Relaxed structures: Ba2Sb2O7

In Ba2Sb2O7, a fraction x of the Sb atoms was replaced by As. Every composition used one cell of 22 atoms with 4 of these sites, and the atoms and the lattice relaxed.

Ba2Sb2O7 (Imma), relaxed in r2SCAN:
{"group": "Imma", "cell": {"a": 7.689, "b": 10.618, "c": 7.989}, "sites": [["Ba", "4a", 0, 0, 0], ["Ba", "4d", 0.25, 0.25, 0.75], ["O", "4e", 0, 0.25, 0.1547], ["O", "8h", 0, 0.0881, 0.7073], ["O", "16j", 0.1964, 0.1197, 0.4237], ["Sb", "4b", 0, 0, 0.5], ["Sb", "4c", 0.25, 0.25, 0.25]]}

Ba4Sb3AsO14 (C2/m), relaxed in PBEsol:
{"group": "C2/m", "cell": {"a": 13.022, "b": 7.624, "c": 7.874, "beta": 126.38}, "sites": [["As", "2b", 0, 0.5, 0], ["Ba", "2a", 0, 0, 0], ["Ba", "2d", 0, 0.5, 0.5], ["Ba", "4f", 0.25, 0.25, 0.5], ["O", "4i", 0.0766, 0.5, 0.2725], ["O", "4i", 0.0915, 0, 0.3805], ["O", "4i", 0.2472, 0, 0.1006], ["O", "8j", 0.1181, 0.3094, 0.0487], ["O", "8j", 0.1186, 0.1995, 0.6924], ["Sb", "2c", 0, 0, 0.5], ["Sb", "4e", 0.25, 0.25, 0]]}

Ba2SbAsO7 (Imma), relaxed in PBEsol:
{"group": "Imma", "cell": {"a": 7.54, "b": 10.353, "c": 7.786}, "sites": [["As", "4b", 0, 0, 0.5], ["Ba", "4a", 0, 0, 0], ["Ba", "4d", 0.25, 0.25, 0.75], ["O", "4e", 0, 0.25, 0.1398], ["O", "8h", 0, 0.0795, 0.6974], ["O", "16j", 0.1907, 0.1169, 0.4299], ["Sb", "4c", 0.25, 0.25, 0.25]]}

Ba4SbAs3O14 (C2/m), unstable to distortion according to a learned potential, relaxed in PBEsol:
{"group": "C2/m", "cell": {"a": 10.704, "b": 10.236, "c": 7.48, "beta": 133.85}, "sites": [["As", "2c", 0, 0, 0.5], ["As", "4f", 0.25, 0.25, 0.5], ["Ba", "2b", 0, 0.5, 0], ["Ba", "2d", 0, 0.5, 0.5], ["Ba", "4e", 0.25, 0.25, 0], ["O", "4i", 0.1034, 0, 0.8464], ["O", "8j", 0.0538, 0.331, 0.3003], ["O", "8j", 0.1694, 0.1269, 0.6135], ["O", "8j", 0.1826, 0.1343, 0.2395], ["Sb", "2a", 0, 0, 0]]}

Ba2As2O7 (Imma), unstable to distortion according to a learned potential, relaxed in r2SCAN:
{"group": "Imma", "cell": {"a": 7.427, "b": 10.134, "c": 7.668}, "sites": [["As", "4b", 0, 0, 0.5], ["As", "4c", 0.25, 0.25, 0.25], ["Ba", "4a", 0, 0, 0], ["Ba", "4d", 0.25, 0.25, 0.75], ["O", "4e", 0, 0.25, 0.1524], ["O", "8h", 0, 0.0821, 0.6927], ["O", "16j", 0.1948, 0.1221, 0.4194]]}

Ba2As2O7 (Imma), unstable to distortion according to a learned potential, relaxed in PBEsol:
{"group": "Imma", "cell": {"a": 7.414, "b": 10.123, "c": 7.653}, "sites": [["As", "4b", 0, 0, 0.5], ["As", "4c", 0.25, 0.25, 0.25], ["Ba", "4a", 0, 0, 0], ["Ba", "4d", 0.25, 0.25, 0.75], ["O", "4e", 0, 0.25, 0.1512], ["O", "8h", 0, 0.0826, 0.6953], ["O", "16j", 0.1961, 0.122, 0.4218]]}
